Relaxed structures: Sb

In pure Sb, one Sb atom in 32 was replaced by Fe, Ni or Au. All runs used one cell of 32 atoms, in which the atoms and the lattice relaxed.

Sb (R-3m), relaxed in r2SCAN+rVV10:
{"group": "R-3m", "cell": {"a": 4.327, "c": 11.344}, "sites": [["Sb", "6c", 0, 0, 0.2333]]}

Fe substituting for Sb in Sb (R-3m), 1 in 32, relaxed in r2SCAN:
{"group": "R3m", "cell": {"a": 17.052, "c": 11.639}, "sites": [["Fe", "3a", 0, 0, 0.7406], ["Sb", "3a", 0, 0, 0.2307], ["Sb", "9b", 0, 0.5, 0.2316], ["Sb", "9b", 0.0693, 0.1385, 0.8698], ["Sb", "9b", 0.0833, 0.1666, 0.4345], ["Sb", "9b", 0.1505, 0.0753, 0.5803], ["Sb", "9b", 0.1652, 0.0826, 0.098], ["Sb", "9b", 0.1697, 0.3394, 0.1156], ["Sb", "18c", 0.0014, 0.2504, 0.7694], ["Sb", "18c", 0.084, 0.4162, 0.9038]]}

Fe substituting for Sb in Sb (R-3m), 1 in 32, relaxed in PBEsol:
{"group": "R3m", "cell": {"a": 16.972, "c": 11.047}, "sites": [["Fe", "3a", 0, 0, 0.739], ["Sb", "3a", 0, 0, 0.2372], ["Sb", "9b", 0.0008, 0.5004, 0.2386], ["Sb", "9b", 0.0689, 0.1379, 0.8728], ["Sb", "9b", 0.0832, 0.1664, 0.4288], ["Sb", "9b", 0.1452, 0.0726, 0.5902], ["Sb", "9b", 0.164, 0.082, 0.0907], ["Sb", "9b", 0.1708, 0.3416, 0.1097], ["Sb", "18c", 0.0004, 0.2498, 0.2411], ["Sb", "18c", 0.0008, 0.2511, 0.7642]]}

Fe substituting for Sb in Sb (R-3m), 1 in 32, relaxed in r2SCAN+rVV10:
{"group": "R3m", "cell": {"a": 17.01, "c": 11.341}, "sites": [["Fe", "3a", 0, 0, 0.7407], ["Sb", "3a", 0, 0, 0.2334], ["Sb", "9b", 0.0003, 0.5002, 0.2346], ["Sb", "9b", 0.0695, 0.139, 0.8723], ["Sb", "9b", 0.0834, 0.1668, 0.4321], ["Sb", "9b", 0.1497, 0.0749, 0.5826], ["Sb", "9b", 0.1647, 0.0824, 0.0954], ["Sb", "9b", 0.1698, 0.3395, 0.1123], ["Sb", "18c", 0.0012, 0.2504, 0.7679], ["Sb", "18c", 0.0838, 0.4166, 0.9052]]}

Fe substituting for Sb in Sb (R-3m), 1 in 32, relaxed in HSE06:
{"group": "R3m", "cell": {"a": 16.967, "c": 11.624}, "sites": [["Fe", "3a", 0, 0, 0.7432], ["Sb", "3a", 0, 0, 0.2305], ["Sb", "9b", 0.0709, 0.1418, 0.8754], ["Sb", "9b", 0.0835, 0.1671, 0.4346], ["Sb", "9b", 0.1564, 0.0782, 0.5747], ["Sb", "9b", 0.1657, 0.0829, 0.0985], ["Sb", "9b", 0.1668, 0.3337, 0.5654], ["Sb", "9b", 0.1685, 0.3371, 0.1125], ["Sb", "18c", 0.0017, 0.2495, 0.7708], ["Sb", "18c", 0.0843, 0.4158, 0.903]]}

Ni substituting for Sb in Sb (R-3m), 1 in 32, relaxed in r2SCAN:
{"group": "R3m", "cell": {"a": 17.097, "c": 11.582}, "sites": [["Ni", "3a", 0, 0, 0.7475], ["Sb", "3a", 0, 0, 0.2317], ["Sb", "9b", 0.0712, 0.1425, 0.873], ["Sb", "9b", 0.0828, 0.1655, 0.4372], ["Sb", "9b", 0.1553, 0.0776, 0.5817], ["Sb", "9b", 0.1653, 0.0826, 0.0986], ["Sb", "9b", 0.1667, 0.3334, 0.5653], ["Sb", "9b", 0.1687, 0.3375, 0.1101], ["Sb", "18c", 0.0014, 0.2506, 0.7683], ["Sb", "18c", 0.084, 0.4167, 0.9022]]}

Ni substituting for Sb in Sb (R-3m), 1 in 32, relaxed in PBEsol:
{"group": "R3m", "cell": {"a": 17.009, "c": 10.987}, "sites": [["Ni", "3a", 0, 0, 0.7428], ["Sb", "3a", 0, 0, 0.2372], ["Sb", "9b", 0.0007, 0.5004, 0.2384], ["Sb", "9b", 0.071, 0.1421, 0.8777], ["Sb", "9b", 0.0826, 0.1653, 0.4309], ["Sb", "9b", 0.1491, 0.0746, 0.5914], ["Sb", "9b", 0.1647, 0.0823, 0.0916], ["Sb", "9b", 0.1697, 0.3394, 0.1038], ["Sb", "18c", 0.0006, 0.2495, 0.2398], ["Sb", "18c", 0.0012, 0.2511, 0.7633]]}

Ni substituting for Sb in Sb (R-3m), 1 in 32, relaxed in r2SCAN+rVV10:
{"group": "R3m", "cell": {"a": 17.047, "c": 11.282}, "sites": [["Ni", "3a", 0, 0, 0.7451], ["Sb", "3a", 0, 0, 0.2339], ["Sb", "9b", 0.0004, 0.5002, 0.2348], ["Sb", "9b", 0.0715, 0.1429, 0.8753], ["Sb", "9b", 0.0827, 0.1655, 0.4348], ["Sb", "9b", 0.1532, 0.0766, 0.5852], ["Sb", "9b", 0.1649, 0.0825, 0.0958], ["Sb", "9b", 0.1688, 0.3376, 0.1067], ["Sb", "18c", 0.0013, 0.2509, 0.7667], ["Sb", "18c", 0.084, 0.4174, 0.9038]]}

Ni substituting for Sb in Sb (R-3m), 1 in 32, relaxed in HSE06:
{"group": "R3m", "cell": {"a": 16.999, "c": 11.509}, "sites": [["Ni", "3a", 0, 0, 0.7448], ["Sb", "3a", 0, 0, 0.2323], ["Sb", "9b", 0.0712, 0.1424, 0.8743], ["Sb", "9b", 0.0828, 0.1656, 0.437], ["Sb", "9b", 0.156, 0.078, 0.5808], ["Sb", "9b", 0.1654, 0.0827, 0.0989], ["Sb", "9b", 0.1667, 0.3334, 0.5658], ["Sb", "9b", 0.1683, 0.3366, 0.1089], ["Sb", "18c", 0.0013, 0.2503, 0.7687], ["Sb", "18c", 0.0839, 0.4167, 0.9022]]}

Au substituting for Sb in Sb (R-3m), 1 in 32, relaxed in r2SCAN:
{"group": "R3m", "cell": {"a": 17.192, "c": 11.573}, "sites": [["Au", "3a", 0, 0, 0.7545], ["Sb", "3a", 0, 0, 0.2325], ["Sb", "9b", 0, 0.5, 0.232], ["Sb", "9b", 0.0004, 0.5002, 0.7678], ["Sb", "9b", 0.0792, 0.1584, 0.8877], ["Sb", "9b", 0.0828, 0.1655, 0.4372], ["Sb", "9b", 0.1597, 0.0798, 0.5764], ["Sb", "9b", 0.1659, 0.083, 0.1004], ["Sb", "18c", 0.0009, 0.2494, 0.2326], ["Sb", "18c", 0.0019, 0.2515, 0.7688]]}

Au substituting for Sb in Sb (R-3m), 1 in 32, relaxed in PBEsol:
{"group": "R3m", "cell": {"a": 17.098, "c": 11.03}, "sites": [["Au", "3a", 0, 0, 0.7497], ["Sb", "3a", 0, 0, 0.2372], ["Sb", "9b", 0.0004, 0.5002, 0.237], ["Sb", "9b", 0.0008, 0.5004, 0.7614], ["Sb", "9b", 0.0789, 0.1578, 0.8935], ["Sb", "9b", 0.0828, 0.1656, 0.4315], ["Sb", "9b", 0.1575, 0.0787, 0.5825], ["Sb", "9b", 0.1661, 0.0831, 0.0954], ["Sb", "18c", 0.0013, 0.2496, 0.2375], ["Sb", "18c", 0.0016, 0.2515, 0.764]]}

Au substituting for Sb in Sb (R-3m), 1 in 32, relaxed in r2SCAN+rVV10:
{"group": "R3m", "cell": {"a": 17.135, "c": 11.301}, "sites": [["Au", "3a", 0, 0, 0.7515], ["Sb", "3a", 0, 0, 0.2345], ["Sb", "9b", 0.0003, 0.5001, 0.2342], ["Sb", "9b", 0.0009, 0.5005, 0.7647], ["Sb", "9b", 0.0792, 0.1585, 0.8906], ["Sb", "9b", 0.0828, 0.1656, 0.4349], ["Sb", "9b", 0.1588, 0.0794, 0.5788], ["Sb", "9b", 0.166, 0.083, 0.0984], ["Sb", "18c", 0.0011, 0.2495, 0.2345], ["Sb", "18c", 0.0018, 0.2514, 0.767]]}

Au substituting for Sb in Sb (R-3m), 1 in 32, relaxed in HSE06:
{"group": "R3m", "cell": {"a": 17.092, "c": 11.53}, "sites": [["Au", "3a", 0, 0, 0.7577], ["Sb", "3a", 0, 0, 0.2326], ["Sb", "9b", 0.0005, 0.5003, 0.767], ["Sb", "9b", 0.0798, 0.1596, 0.8893], ["Sb", "9b", 0.0828, 0.1656, 0.4366], ["Sb", "9b", 0.1603, 0.0802, 0.575], ["Sb", "9b", 0.166, 0.083, 0.1005], ["Sb", "9b", 0.1667, 0.3334, 0.565], ["Sb", "18c", 0.0011, 0.2495, 0.2324], ["Sb", "18c", 0.002, 0.2516, 0.7692]]}
